Computed properties of SiSbAsO7 (P63)

This crystal was built from SiP2O7 (P63/m) by replacing P by Sb, then replacing 50% of the Sb by As in an ordered pattern.

Structure relaxed by r2SCAN in the program VASP. Also run on that structure: the hybrid HSEsol (VASP). Relaxed separately: PBE (VASP).

Computing times, on virtual CPUs of a shared server
Method | k-points | One run
r2SCAN (VASP) | 5×5×2 | not given
r2SCAN (GPAW) | 5×5×2 | 25 min on 8 CPUs
PBE (VASP) | 5×5×2 | not given
SCAN (VASP) | 5×5×2 | not given
HSEsol (VASP) | 3×3×1 | not given
One run is the wall time to compute the 20-atom cell from scratch, at fixed geometry with those k-points, plus any analysis of its bands, orbitals and charges, which differs between methods.

The crystal is hexagonal (P63). Its primitive cell in POSCAR format:
SiSbAsO7
1.0
4.9434 0 0
-2.4717 4.2811 0
0 0 13.0226
O Si As Sb
14 2 2 2
Direct
0.2919 0.2835 0.5785
0.7165 0.0084 0.5785
0.7081 0.7165 0.0785
0.3093 0.0274 0.4183
0.6667 0.3333 0.2584
0.0084 0.2919 0.0785
0.6907 0.9726 0.9183
0.9726 0.282 0.4183
0.9916 0.7081 0.5785
0.2835 0.9916 0.0785
0.282 0.3093 0.9183
0.0274 0.718 0.9183
0.718 0.6907 0.4183
0.3333 0.6667 0.7584
0 0 0.4985
0 0 0.9985
0.6667 0.3333 0.3894
0.3333 0.6667 0.8894
0.3333 0.6667 0.6133
0.6667 0.3333 0.1133

Property | Method and value
Band gap (eV) | r2SCAN gives 2.99, HSEsol gives 4.14, PBE gives 2.11
Formation energy (eV/atom) | r2SCAN gives −1.691, PBE gives −1.498
Volume per atom (Å³) | r2SCAN gives 13.78, PBE gives 14.38
Harmonic-mean electron mass (m_e) | r2SCAN gives 0.503, PBE gives 0.495

In r2SCAN the gap is direct; the valence edge is mainly O p; the conduction edge is mainly O p, Sb s and O s.

At 0 K, the machine-learned potential SevenNet-0 finds it unstable, with imaginary vibration in a supercell of 80 atoms (down to 42i cm⁻¹).